Relaxed structures: Nb6C5

In Nb6C5, one Nb atom in 18 (site 1 of 2) was replaced by V, Hf or Ta. All runs used one cell of 33 atoms, in which the atoms and the lattice relaxed.

Nb6C5 (C2/m), relaxed in r2SCAN:
{"group": "C2/m", "cell": {"a": 5.491, "b": 9.49, "c": 5.479, "beta": 109.67}, "sites": [["C", "2a", 0, 0, 0], ["C", "4g", 0, 0.333, 0], ["C", "4h", 0, 0.1648, 0.5], ["Nb", "4i", 0.2357, 0, 0.7643], ["Nb", "8j", 0.2403, 0.1765, 0.2466]]}

V substituting for Nb (site 1 of 2) in Nb6C5 (C2/m), 1 in 18, relaxed in r2SCAN:
33
Lattice="0.9027 -4.7183 5.1448 0.9027 4.7183 5.1448 -7.3192 0 5.1623" pbc="T T T"
C -0.002 0 0.002
Nb -1.716 0 1.231
C -0.893 -1.511 2.606
C -0.893 1.511 2.606
Nb 0.035 -3.024 3.875
Nb 0.035 3.024 3.875
V -0.183 0 3.982
C 0.885 -1.538 5.113
C -1.802 0 5.142
C 0.885 1.538 5.113
C -1.833 -3.135 5.151
C -1.833 3.135 5.151
Nb -3.712 -3.057 6.426
Nb -0.964 -1.655 6.417
Nb -3.552 0 6.361
Nb -0.964 1.655 6.417
Nb -3.712 3.057 6.426
C -2.75 -1.56 7.726
C -2.75 1.56 7.726
Nb -1.788 -3.07 9.027
Nb -4.543 -1.659 9.032
Nb -4.543 1.659 9.032
Nb -1.788 3.07 9.027
Nb -1.945 0 9.082
C -3.676 -3.138 10.298
C -3.682 0 10.295
C -3.676 3.138 10.298
Nb -5.421 0 11.506
Nb -5.561 -3.045 11.573
Nb -5.561 3.045 11.573
C -4.6 -1.563 12.873
C -4.6 1.563 12.873
Nb -3.796 0 14.232

V substituting for Nb (site 1 of 2) in Nb6C5 (C2/m), 1 in 18, relaxed in PBEsol:
33
Lattice="0.8963 -4.6838 5.1068 0.8963 4.6838 5.1068 -7.2641 0 5.1235" pbc="T T T"
C -0.003 0 0.001
Nb -1.71 0 1.225
C -0.886 -1.5 2.588
C -0.886 1.5 2.588
Nb 0.031 -3.011 3.847
Nb 0.031 3.011 3.847
V -0.175 0 3.947
C -1.819 -3.115 5.114
C 0.877 -1.523 5.074
C -1.788 0 5.104
C 0.877 1.523 5.074
C -1.819 3.115 5.114
Nb -3.528 0 6.317
Nb -3.68 -3.04 6.377
Nb -0.951 -1.641 6.371
Nb -0.951 1.641 6.371
Nb -3.68 3.04 6.377
C -2.729 -1.549 7.669
C -2.729 1.549 7.669
Nb -1.779 -3.051 8.962
Nb -4.513 -1.64 8.964
Nb -1.924 0 9.012
Nb -4.513 1.64 8.964
Nb -1.779 3.051 8.962
C -3.649 -3.117 10.221
C -3.653 0 10.22
C -3.649 3.117 10.221
Nb -5.383 0 11.426
Nb -5.515 -3.028 11.483
Nb -5.515 3.028 11.483
C -4.565 -1.55 12.777
C -4.565 1.55 12.777
Nb -3.76 0 14.122

V substituting for Nb (site 1 of 2) in Nb6C5 (C2/m), 1 in 18, relaxed in HSE06:
33
Lattice="0.8966 -4.6882 5.1109 0.8966 4.6882 5.1109 -7.2754 0 5.1293" pbc="T T T"
C -0.002 0 0.002
Nb -1.705 0 1.221
C -0.888 -1.499 2.592
C -0.888 1.499 2.592
Nb 0.035 -3.004 3.85
Nb 0.035 3.004 3.85
V -0.187 0 3.957
C -1.823 -3.116 5.118
C 0.877 -1.527 5.079
C -1.785 0 5.104
C 0.877 1.527 5.079
C -1.823 3.116 5.118
Nb -3.526 0 6.319
Nb -3.691 -3.037 6.383
Nb -0.958 -1.647 6.375
Nb -0.958 1.647 6.375
Nb -3.691 3.037 6.383
C -2.734 -1.549 7.676
C -2.734 1.549 7.676
Nb -1.779 -3.048 8.97
Nb -4.518 -1.647 8.974
Nb -1.936 0 9.023
Nb -4.518 1.647 8.974
Nb -1.779 3.048 8.97
C -3.656 -3.117 10.23
C -3.66 0 10.229
C -3.656 3.117 10.23
Nb -5.388 0 11.432
Nb -5.529 -3.024 11.497
Nb -5.529 3.024 11.497
C -4.574 -1.552 12.789
C -4.574 1.552 12.789
Nb -3.776 0 14.14

Hf substituting for Nb (site 1 of 2) in Nb6C5 (C2/m), 1 in 18, relaxed in r2SCAN:
33
Lattice="0.9141 -4.7567 5.171 0.9141 4.7567 5.171 -7.3297 0 5.1741" pbc="T T T"
Nb 0.045 -3.085 3.896
Hf -0.064 0 3.925
Nb 0.045 3.085 3.896
Nb -5.603 0 3.957
C -1.836 -3.167 5.172
C -4.579 -1.584 5.174
C -1.849 0 5.173
C -4.579 1.584 5.174
C -1.836 3.167 5.172
Nb -3.714 -3.07 6.448
Nb -0.976 -1.683 6.448
Nb -3.57 0 6.396
Nb -0.976 1.683 6.448
Nb -3.714 3.07 6.448
C -0.014 -3.17 7.745
C -0.014 3.17 7.745
C -2.753 -1.565 7.755
C -2.753 1.565 7.755
Nb -1.794 -3.068 9.064
Nb -4.529 -1.691 9.074
Nb -1.943 0 9.13
Nb -4.529 1.691 9.074
Nb -1.794 3.068 9.064
C -3.661 0 10.349
C 1.828 0 10.341
C -6.41 -1.604 10.359
C -6.41 1.604 10.359
Nb -5.545 -3.078 11.623
Nb -5.384 0 11.572
Nb 0.095 0 11.551
Nb -5.545 3.078 11.623
C -4.581 -1.569 12.932
C -4.581 1.569 12.932

Hf substituting for Nb (site 1 of 2) in Nb6C5 (C2/m), 1 in 18, relaxed in PBEsol:
33
Lattice="0.9086 -4.7203 5.1344 0.9086 4.7203 5.1344 -7.2749 0 5.1356" pbc="T T T"
C 0 0 0
Nb 0.043 -3.066 3.869
Nb -5.555 0 3.924
Hf -0.057 0 3.893
Nb 0.043 3.066 3.869
C -1.821 -3.145 5.135
C -4.544 -1.57 5.136
C -1.834 0 5.134
C -4.544 1.57 5.136
C -1.821 3.145 5.135
Nb -3.682 -3.052 6.401
Nb -0.964 -1.663 6.4
Nb -3.549 0 6.355
Nb -0.964 1.663 6.4
Nb -3.682 3.052 6.401
C -0.013 -3.144 7.689
C -2.731 -1.554 7.699
C -2.731 1.554 7.699
C -0.013 3.144 7.689
Nb -1.781 -3.051 9
Nb -4.497 -1.672 9.01
Nb -4.497 1.672 9.01
Nb -1.781 3.051 9
Nb -1.92 0 9.06
C -6.36 -1.59 10.284
C -3.633 0 10.274
C -6.36 1.59 10.284
Nb -5.499 -3.06 11.538
Nb -5.349 0 11.492
Nb 0.092 0 11.474
Nb -5.499 3.06 11.538
C -4.545 -1.558 12.839
C -4.545 1.558 12.839

Hf substituting for Nb (site 1 of 2) in Nb6C5 (C2/m), 1 in 18, relaxed in HSE06:
33
Lattice="0.9095 -4.7288 5.1407 0.9095 4.7288 5.1407 -7.2858 0 5.1426" pbc="T T T"
Nb 0.046 -3.067 3.875
Nb -5.571 0 3.933
Hf -0.061 0 3.9
Nb 0.046 3.067 3.875
C -1.825 -3.148 5.141
C -4.551 -1.575 5.144
C -1.842 0 5.144
C -4.551 1.575 5.144
C -1.825 3.148 5.141
Nb -3.691 -3.05 6.409
Nb -0.971 -1.674 6.409
Nb -3.549 0 6.359
Nb -0.971 1.674 6.409
Nb -3.691 3.05 6.409
C -0.014 -3.148 7.696
C -2.736 -1.555 7.709
C -2.736 1.555 7.709
C -0.014 3.148 7.696
Nb -1.782 -3.048 9.011
Nb -4.499 -1.684 9.021
Nb -4.499 1.684 9.021
Nb -1.782 3.048 9.011
Nb -1.932 0 9.077
C -6.369 -1.598 10.299
C -3.638 0 10.288
C 1.819 0 10.28
C -6.369 1.598 10.299
Nb -5.348 0 11.504
Nb 0.097 0 11.482
Nb -5.51 -3.059 11.552
Nb -5.51 3.059 11.552
C -4.552 -1.56 12.856
C -4.552 1.56 12.856

Ta substituting for Nb (site 1 of 2) in Nb6C5 (C2/m), 1 in 18, relaxed in r2SCAN:
33
Lattice="0.9057 -4.7447 5.1546 0.9057 4.7447 5.1546 -7.3284 0 5.1695" pbc="T T T"
C -0.915 -1.553 2.588
C -0.915 1.553 2.588
Nb 0.039 -3.073 3.884
Ta -0.111 0 3.943
Nb 0.039 3.073 3.884
C 0.899 -1.576 5.149
C 0.899 1.576 5.149
C -1.84 -3.162 5.161
C -7.328 0 5.169
C -1.828 0 5.156
C -1.84 3.162 5.161
Nb -3.719 -3.071 6.434
Nb -0.972 -1.681 6.436
Nb -3.562 0 6.376
Nb -0.972 1.681 6.436
Nb -3.719 3.071 6.434
C -2.759 -1.563 7.739
C -2.759 1.563 7.739
Nb -1.802 -3.067 9.045
Nb -4.545 -1.672 9.046
Nb -4.545 1.672 9.046
Nb -1.802 3.067 9.045
Nb -1.949 0 9.102
C -3.678 -3.16 10.318
C -3.678 0 10.32
C -3.678 3.16 10.318
Nb -5.406 0 11.539
Nb 0.083 0 11.527
Nb -5.556 -3.071 11.591
Nb -5.556 3.071 11.591
C -4.598 -1.563 12.898
C -4.598 1.563 12.898
Nb -3.79 0 14.258

Ta substituting for Nb (site 1 of 2) in Nb6C5 (C2/m), 1 in 18, relaxed in PBEsol:
33
Lattice="0.9009 -4.7102 5.118 0.9009 4.7102 5.118 -7.273 0 5.1297" pbc="T T T"
C 0.001 0 -0.001
C -0.909 -1.545 2.567
C -0.909 1.545 2.567
Nb 0.037 -3.056 3.858
Ta -0.101 0 3.909
Nb 0.037 3.056 3.858
C -1.824 -3.141 5.123
C 0.896 -1.564 5.114
C -1.815 0 5.119
C 0.896 1.564 5.114
C -1.824 3.141 5.123
Nb -3.541 0 6.333
Nb -3.686 -3.053 6.385
Nb -0.96 -1.662 6.387
Nb -0.96 1.662 6.387
Nb -3.686 3.053 6.385
C -2.736 -1.553 7.683
C -2.736 1.553 7.683
Nb -1.788 -3.05 8.981
Nb -4.512 -1.655 8.981
Nb -1.926 0 9.031
Nb -4.512 1.655 8.981
Nb -1.788 3.05 8.981
C -3.648 -3.139 10.243
C -3.647 0 10.244
C -3.648 3.139 10.243
Nb 0.081 0 11.448
Nb -5.508 -3.053 11.506
Nb -5.368 0 11.458
Nb -5.508 3.053 11.506
C -4.559 -1.552 12.804
C -4.559 1.552 12.804
Nb -3.751 0 14.151

Ta substituting for Nb (site 1 of 2) in Nb6C5 (C2/m), 1 in 18, relaxed in HSE06:
33
Lattice="0.9008 -4.7158 5.1228 0.9008 4.7158 5.1228 -7.2852 0 5.137" pbc="T T T"
C -0.911 -1.547 2.569
C -0.911 1.547 2.569
Nb 0.04 -3.055 3.862
Ta -0.108 0 3.916
Nb 0.04 3.055 3.862
C -1.829 -3.142 5.129
C 0.896 -1.569 5.12
C -7.285 0 5.136
C -1.821 0 5.125
C 0.896 1.569 5.12
C -1.829 3.142 5.129
Nb -3.541 0 6.337
Nb -3.697 -3.051 6.393
Nb -0.967 -1.671 6.395
Nb -0.967 1.671 6.395
Nb -3.697 3.051 6.393
C -2.743 -1.553 7.691
C -2.743 1.553 7.691
Nb -1.79 -3.047 8.99
Nb -4.517 -1.663 8.991
Nb -1.939 0 9.045
Nb -4.517 1.663 8.991
Nb -1.79 3.047 8.99
C -3.656 -3.141 10.254
C -3.655 0 10.256
C -3.656 3.141 10.254
Nb -5.523 -3.052 11.518
Nb -5.371 0 11.468
Nb 0.084 0 11.455
Nb -5.523 3.052 11.518
C -4.57 -1.552 12.818
C -4.57 1.552 12.818
Nb -3.768 0 14.17
